Relaxed structures: SnSi3O8

In SnSi3O8, every Sn atom was replaced by Ge or Pb. Each began in the structure of SnSi3O8, and the atoms and the lattice relaxed within its symmetry.

PbSi3O8 (C2), relaxed in PBEsol (VASP):
{"group": "C2", "cell": {"a": 7.101, "b": 7.049, "c": 7.371, "beta": 90.76}, "sites": [["O", "4c", 0.0349, 0.8222, 0.2494], ["O", "4c", 0.07, 0.191, 0.1708], ["O", "4c", 0.1685, 0.4548, 0.9305], ["O", "4c", 0.2211, 0.5211, 0.5678], ["Pb", "2b", 0, 0.7021, 0.5], ["Si", "2a", 0, 0.3195, 0], ["Si", "4c", 0.1835, 0.0001, 0.2294]]}

GeSi3O8 (C2), held on the lattice of SnSi3O8, relaxed in PBEsol (VASP):
{"group": "C2", "cell": {"a": 7.219, "b": 7.181, "c": 7.238, "beta": 90.4}, "sites": [["Ge", "2b", 0, 0.7052, 0.5], ["O", "4c", 0.0611, 0.8347, 0.3065], ["O", "4c", 0.0846, 0.1722, 0.1663], ["O", "4c", 0.1593, 0.4291, 0.9136], ["O", "4c", 0.1846, 0.5625, 0.565], ["Si", "2a", 0, 0.2974, 0], ["Si", "4c", 0.2043, 0.0001, 0.2483]]}
